Relaxed structures: Ti4Nb2C3N3

Biaxial strain was applied to Ti4Nb2C3N3 in the (001) plane. Positive strain is tensile. Indices refer to the conventional cell of the ordered crystal (Pm). On the hexagonal axes of the simpler crystal in which C and N aren't told apart, (001) is of the type {0001}. The atoms and the rest of the lattice relaxed, so that the only stress is the imposed one.

Ti4Nb2C3N3 (Pm), relaxed in r2SCAN (VASP):
{"group": "Pm", "cell": {"a": 5.326, "b": 3.064, "c": 7.545, "beta": 90.19}, "sites": [["C", "1a", 0.998, 0, 0.5022], ["C", "1b", 0.1643, 0.5, 0.1768], ["C", "1b", 0.5026, 0.5, 0.5017], ["N", "1a", 0.3363, 0, 0.8229], ["N", "1a", 0.6671, 0, 0.168], ["N", "1b", 0.8316, 0.5, 0.8293], ["Nb", "1a", 0.0128, 0, 0.0036], ["Nb", "1b", 0.4842, 0.5, 0.0014], ["Ti", "1a", 0.3314, 0, 0.3356], ["Ti", "1a", 0.6663, 0, 0.6599], ["Ti", "1b", 0.1683, 0.5, 0.6633], ["Ti", "1b", 0.837, 0.5, 0.3353]]}

Ti4Nb2C3N3 (Pm), -0.8% biaxial strain in the (001) plane, relaxed in r2SCAN (VASP):
{"group": "Pm", "cell": {"a": 5.284, "b": 3.039, "c": 7.587, "beta": 90.18}, "sites": [["C", "1a", 0.9981, 0, 0.502], ["C", "1b", 0.1644, 0.5, 0.1774], ["C", "1b", 0.5025, 0.5, 0.5017], ["N", "1a", 0.3362, 0, 0.8219], ["N", "1a", 0.6671, 0, 0.1689], ["N", "1b", 0.8317, 0.5, 0.8286], ["Nb", "1a", 0.0129, 0, 0.0036], ["Nb", "1b", 0.4845, 0.5, 0.0011], ["Ti", "1a", 0.3316, 0, 0.3359], ["Ti", "1a", 0.6662, 0, 0.66], ["Ti", "1b", 0.1682, 0.5, 0.6633], ["Ti", "1b", 0.8366, 0.5, 0.3356]]}

Ti4Nb2C3N3 (Pm), -0.8% biaxial strain in the (001) plane, relaxed in PBEsol (VASP):
{"group": "Pm", "cell": {"a": 5.241, "b": 3.018, "c": 7.523, "beta": 90.05}, "sites": [["C", "1a", 0.9987, 0, 0.5014], ["C", "1b", 0.166, 0.5, 0.1752], ["C", "1b", 0.5015, 0.5, 0.5015], ["N", "1a", 0.3345, 0, 0.8243], ["N", "1a", 0.667, 0, 0.1712], ["N", "1b", 0.8321, 0.5, 0.8271], ["Nb", "1a", 0.007, 0, 0.0023], ["Nb", "1b", 0.4919, 0.5, 0.0008], ["Ti", "1a", 0.3326, 0, 0.3359], ["Ti", "1a", 0.6661, 0, 0.661], ["Ti", "1b", 0.1674, 0.5, 0.6631], ["Ti", "1b", 0.8352, 0.5, 0.3362]]}

Ti4Nb2C3N3 (Pm), +0.8% biaxial strain in the (001) plane, relaxed in r2SCAN (VASP):
{"group": "Pm", "cell": {"a": 5.369, "b": 3.089, "c": 7.505, "beta": 90.19}, "sites": [["C", "1a", 0.9979, 0, 0.5024], ["C", "1b", 0.1643, 0.5, 0.1761], ["C", "1b", 0.5028, 0.5, 0.5018], ["N", "1a", 0.3364, 0, 0.8238], ["N", "1a", 0.667, 0, 0.1672], ["N", "1b", 0.8316, 0.5, 0.83], ["Nb", "1a", 0.0126, 0, 0.0036], ["Nb", "1b", 0.4841, 0.5, 0.0016], ["Ti", "1a", 0.3313, 0, 0.3354], ["Ti", "1a", 0.6663, 0, 0.6598], ["Ti", "1b", 0.1682, 0.5, 0.6632], ["Ti", "1b", 0.8375, 0.5, 0.3351]]}

Ti4Nb2C3N3 (Pm), +0.8% biaxial strain in the (001) plane, relaxed in PBEsol (VASP):
{"group": "Pm", "cell": {"a": 5.326, "b": 3.067, "c": 7.436, "beta": 90.1}, "sites": [["C", "1a", 0.9983, 0, 0.5019], ["C", "1b", 0.1654, 0.5, 0.1749], ["C", "1b", 0.502, 0.5, 0.5014], ["N", "1a", 0.3353, 0, 0.825], ["N", "1a", 0.6671, 0, 0.1688], ["N", "1b", 0.8316, 0.5, 0.8291], ["Nb", "1a", 0.009, 0, 0.0024], ["Nb", "1b", 0.4894, 0.5, 0.0012], ["Ti", "1a", 0.332, 0, 0.3356], ["Ti", "1a", 0.666, 0, 0.6608], ["Ti", "1b", 0.1677, 0.5, 0.6632], ["Ti", "1b", 0.8361, 0.5, 0.3356]]}

Ti4Nb2C3N3 (Pm), +1.6% biaxial strain in the (001) plane, relaxed in r2SCAN (VASP):
{"group": "Pm", "cell": {"a": 5.412, "b": 3.113, "c": 7.465, "beta": 90.2}, "sites": [["C", "1a", 0.9978, 0, 0.5027], ["C", "1b", 0.1642, 0.5, 0.1755], ["C", "1b", 0.503, 0.5, 0.5018], ["N", "1a", 0.3365, 0, 0.8247], ["N", "1a", 0.6669, 0, 0.1663], ["N", "1b", 0.8316, 0.5, 0.8307], ["Nb", "1a", 0.0125, 0, 0.0037], ["Nb", "1b", 0.4836, 0.5, 0.002], ["Ti", "1a", 0.3311, 0, 0.3352], ["Ti", "1a", 0.6665, 0, 0.6596], ["Ti", "1b", 0.1683, 0.5, 0.663], ["Ti", "1b", 0.838, 0.5, 0.3348]]}

Ti4Nb2C3N3 (Pm), +1.6% biaxial strain in the (001) plane, relaxed in PBEsol (VASP):
{"group": "Pm", "cell": {"a": 5.368, "b": 3.091, "c": 7.394, "beta": 90.12}, "sites": [["C", "1a", 0.9982, 0, 0.5022], ["C", "1b", 0.1652, 0.5, 0.1746], ["C", "1b", 0.5023, 0.5, 0.5014], ["N", "1a", 0.3356, 0, 0.8256], ["N", "1a", 0.6672, 0, 0.1677], ["N", "1b", 0.8314, 0.5, 0.8299], ["Nb", "1a", 0.0095, 0, 0.0024], ["Nb", "1b", 0.4885, 0.5, 0.0015], ["Ti", "1a", 0.3318, 0, 0.3355], ["Ti", "1a", 0.6661, 0, 0.6607], ["Ti", "1b", 0.1678, 0.5, 0.6632], ["Ti", "1b", 0.8365, 0.5, 0.3352]]}

Ti4Nb2C3N3 (Pm), +1.6% biaxial strain in the (001) plane, other dimensions held, relaxed in r2SCAN (VASP):
{"group": "Pm", "cell": {"a": 5.412, "b": 3.113, "c": 7.545, "beta": 90.19}, "sites": [["C", "1a", 0.9979, 0, 0.5025], ["C", "1b", 0.1641, 0.5, 0.1756], ["C", "1b", 0.503, 0.5, 0.5019], ["N", "1a", 0.3364, 0, 0.8246], ["N", "1a", 0.6668, 0, 0.1662], ["N", "1b", 0.8318, 0.5, 0.8307], ["Nb", "1a", 0.0129, 0, 0.0039], ["Nb", "1b", 0.483, 0.5, 0.0019], ["Ti", "1a", 0.331, 0, 0.3352], ["Ti", "1a", 0.6665, 0, 0.6594], ["Ti", "1b", 0.1684, 0.5, 0.6631], ["Ti", "1b", 0.8381, 0.5, 0.335]]}

Ti4Nb2C3N3 (Pm), +1.6% biaxial strain in the (001) plane, other dimensions held, relaxed in PBEsol (VASP):
{"group": "Pm", "cell": {"a": 5.368, "b": 3.091, "c": 7.478, "beta": 90.08}, "sites": [["C", "1a", 0.9983, 0, 0.502], ["C", "1b", 0.1652, 0.5, 0.1745], ["C", "1b", 0.5022, 0.5, 0.5015], ["N", "1a", 0.3354, 0, 0.8257], ["N", "1a", 0.667, 0, 0.1677], ["N", "1b", 0.8317, 0.5, 0.8299], ["Nb", "1a", 0.0096, 0, 0.0027], ["Nb", "1b", 0.4884, 0.5, 0.0014], ["Ti", "1a", 0.3317, 0, 0.3355], ["Ti", "1a", 0.666, 0, 0.6604], ["Ti", "1b", 0.1679, 0.5, 0.6632], ["Ti", "1b", 0.8366, 0.5, 0.3355]]}
